Relaxed structures: BaAuBiSe3

Films of BaAuBiSe3 with (010) faces were cut to different thicknesses. Each has the bulk's composition, and bare surfaces. Indices refer to the conventional cell of the ordered crystal (P21/m). The in-plane lattice was held at the bulk's, and all atoms relaxed.

The (010) surface of BaAuBiSe3 (P21/m), 4.2 Å film, relaxed in PBEsol (VASP):
12
Lattice="9.3586 -0.0004 0 -1.9952 8.4168 0 0 0 15.1229" pbc="T T F"
Se 6.898 4.534 6.127
Se 8.105 0.742 6.152
Se 2.955 6.36 6.552
Au 5.738 0.546 6.962
Ba 1.66 1.806 7.04
Bi 0.125 5.71 7.116
Bi 7.238 2.706 8.007
Ba 5.704 6.611 8.083
Au 1.625 7.871 8.16
Se 4.408 2.056 8.57
Se 0.466 3.883 8.996
Se -0.742 7.674 8.971

The (010) surface of BaAuBiSe3 (P21/m), 6.4 Å film, relaxed in PBEsol (VASP):
18
Lattice="9.3586 -0.0004 0 -1.9952 8.4168 0 0 0 17.2457" pbc="T T F"
Se 2.27 7.469 6.15
Ba 2.051 1.245 6.548
Se 6.877 4.459 6.514
Se 8.16 0.516 6.565
Bi -0.114 5.547 6.798
Au 5.734 1.015 7.131
Se 4.179 2.469 8.623
Bi 7.755 2.465 8.623
Se 1.283 3.766 8.623
Ba 5.209 6.365 8.623
Se -1.115 7.405 8.623
Au 2.043 7.353 8.623
Au 5.734 1.015 10.114
Bi -0.114 5.547 10.448
Se 8.16 0.516 10.68
Ba 2.051 1.245 10.698
Se 6.877 4.459 10.731
Se 2.27 7.469 11.095

The (010) surface of BaAuBiSe3 (P21/m), 8.5 Å film, relaxed in PBEsol (VASP):
24
Lattice="9.3586 -0.0004 0 -1.9952 8.4168 0 0 0 19.3686" pbc="T T F"
Se 5.277 0.815 5.681
Se 0.095 1.311 5.875
Se 0.094 5.384 6.232
Au 3.535 6.936 6.349
Ba 2.773 1.986 7.273
Se 4.258 4.803 7.304
Bi 8.227 3.094 7.361
Ba 6.792 7.036 7.474
Au 6.262 0.899 7.909
Bi 1.669 5.797 8.375
Se -0.027 7.989 9.341
Se 0.703 3.35 9.38
Se 7.391 0.427 10.027
Se 6.66 5.066 9.989
Bi 5.695 2.62 10.993
Au 1.102 7.518 11.46
Ba 0.571 1.38 11.894
Bi -0.863 5.323 12.007
Se 3.106 3.613 12.065
Ba 4.591 6.43 12.096
Au 3.828 1.481 13.02
Se 7.27 3.032 13.136
Se 7.268 7.105 13.494
Se 2.086 7.602 13.688
